Relaxed structures: CsKPdH2

In CsKPdH2, every K atom was replaced by Li or Na. Each began in the structure of CsKPdH2, and the atoms and the lattice relaxed within its symmetry.

CsKPdH2 (I4mm), relaxed in r2SCAN (our DFT code):
{"group": "I4mm", "cell": {"a": 4.311, "c": 13.206}, "sites": [["Cs", "2a", 0, 0, 0.0016], ["H", "2a", 0, 0, 0.2295], ["H", "2a", 0, 0, 0.4853], ["K", "2a", 0, 0, 0.7367], ["Pd", "2a", 0, 0, 0.3559]]}

CsKPdH2 (I4mm), relaxed in LDA (VASP):
{"group": "I4mm", "cell": {"a": 4.17, "c": 12.512}, "sites": [["Cs", "2a", 0, 0, 0.9994], ["H", "2a", 0, 0, 0.2271], ["H", "2a", 0, 0, 0.4947], ["K", "2a", 0, 0, 0.7289], ["Pd", "2a", 0, 0, 0.3591]]}

CsLiPdH2 (I4mm), unstable to distortion according to a learned potential, relaxed in PBEsol (our DFT code):
{"group": "I4mm", "cell": {"a": 3.61, "c": 14.433}, "sites": [["Cs", "2a", 0, 0, 0.0236], ["H", "2a", 0, 0, 0.2209], ["H", "2a", 0, 0, 0.4503], ["Li", "2a", 0, 0, 0.7797], ["Pd", "2a", 0, 0, 0.3346]]}

CsNaPdH2 (I4mm), relaxed in PBEsol (our DFT code):
{"group": "I4mm", "cell": {"a": 3.904, "c": 14.208}, "sites": [["Cs", "2a", 0, 0, 0.0145], ["H", "2a", 0, 0, 0.2248], ["H", "2a", 0, 0, 0.4598], ["Na", "2a", 0, 0, 0.7681], ["Pd", "2a", 0, 0, 0.3418]]}

CsNaPdH2 (I4mm), relaxed in LDA (VASP):
{"group": "I4mm", "cell": {"a": 3.806, "c": 14.025}, "sites": [["Cs", "2a", 0, 0, 0.0166], ["H", "2a", 0, 0, 0.2232], ["H", "2a", 0, 0, 0.4598], ["Na", "2a", 0, 0, 0.7682], ["Pd", "2a", 0, 0, 0.3412]]}
